Relaxed structures: SrRuO3

Shear strain was applied to SrRuO3 between [100] and [010]. The strain is the decrease of the right angle between them, in hundredths of a radian. Only the atoms relaxed in the strained cells.

SrRuO3 (Pnma), relaxed in r2SCAN (VASP):
{"group": "Pnma", "cell": {"a": 5.527, "b": 7.851, "c": 5.567}, "sites": [["O", "4c", 0.0021, 0.25, 0.0582], ["O", "8d", 0.2224, 0.0301, 0.7226], ["Ru", "4a", 0, 0, 0], ["Sr", "4c", 0.0207, 0.75, 0.4967]]}

SrRuO3 (Pnma), +0.75% shear strain between [100] and [010], relaxed in r2SCAN (VASP):
{"group": "P2_1/c", "cell": {"a": 7.851, "b": 5.567, "c": 5.527, "beta": 90.43}, "sites": [["O", "4e", 0.0305, 0.7256, 0.7747], ["O", "4e", 0.25, 0.0586, 0.9979], ["O", "4e", 0.4698, 0.7211, 0.7789], ["Ru", "2a", 0, 0, 0], ["Ru", "2b", 0.5, 0, 0], ["Sr", "4e", 0.2498, 0.5035, 0.0206]]}

SrRuO3 (Pnma), +0.75% shear strain between [100] and [010], relaxed in PBEsol (VASP):
{"group": "P2_1/c", "cell": {"a": 7.797, "b": 5.533, "c": 5.499, "beta": 90.43}, "sites": [["O", "4e", 0.0326, 0.7212, 0.7791], ["O", "4e", 0.25, 0.0625, 0.9966], ["O", "4e", 0.4674, 0.7182, 0.7816], ["Ru", "2a", 0, 0, 0], ["Ru", "2b", 0.5, 0, 0], ["Sr", "4e", 0.2498, 0.5042, 0.0251]]}

SrRuO3 (Pnma), +1.5% shear strain between [100] and [010], relaxed in r2SCAN (VASP):
{"group": "P2_1/c", "cell": {"a": 7.851, "b": 5.567, "c": 5.527, "beta": 90.86}, "sites": [["O", "4e", 0.0309, 0.7297, 0.7709], ["O", "4e", 0.2501, 0.059, 0.9976], ["O", "4e", 0.47, 0.7192, 0.7806], ["Ru", "2a", 0, 0, 0], ["Ru", "2b", 0.5, 0, 0], ["Sr", "4e", 0.2495, 0.5035, 0.0197]]}

SrRuO3 (Pnma), +1.5% shear strain between [100] and [010], relaxed in PBEsol (VASP):
{"group": "P2_1/c", "cell": {"a": 7.798, "b": 5.533, "c": 5.499, "beta": 90.86}, "sites": [["O", "4e", 0.0328, 0.7234, 0.7772], ["O", "4e", 0.25, 0.0626, 0.9965], ["O", "4e", 0.4674, 0.7169, 0.7827], ["Ru", "2a", 0, 0, 0], ["Ru", "2b", 0.5, 0, 0], ["Sr", "4e", 0.2498, 0.5042, 0.0248]]}

SrRuO3 (Pnma), +2.25% shear strain between [100] and [010], relaxed in r2SCAN (VASP):
{"group": "P2_1/c", "cell": {"a": 7.852, "b": 5.567, "c": 5.527, "beta": 91.29}, "sites": [["O", "4e", 0.0312, 0.734, 0.7668], ["O", "4e", 0.2501, 0.0594, 0.9973], ["O", "4e", 0.4698, 0.7183, 0.7813], ["Ru", "2a", 0, 0, 0], ["Ru", "2b", 0.5, 0, 0], ["Sr", "4e", 0.2493, 0.5036, 0.0185]]}

SrRuO3 (Pnma), +2.25% shear strain between [100] and [010], relaxed in PBEsol (VASP):
{"group": "P2_1/c", "cell": {"a": 7.798, "b": 5.533, "c": 5.499, "beta": 91.29}, "sites": [["O", "4e", 0.0332, 0.7263, 0.7746], ["O", "4e", 0.25, 0.063, 0.9964], ["O", "4e", 0.4673, 0.7159, 0.7834], ["Ru", "2a", 0, 0, 0], ["Ru", "2b", 0.5, 0, 0], ["Sr", "4e", 0.2497, 0.5044, 0.0242]]}
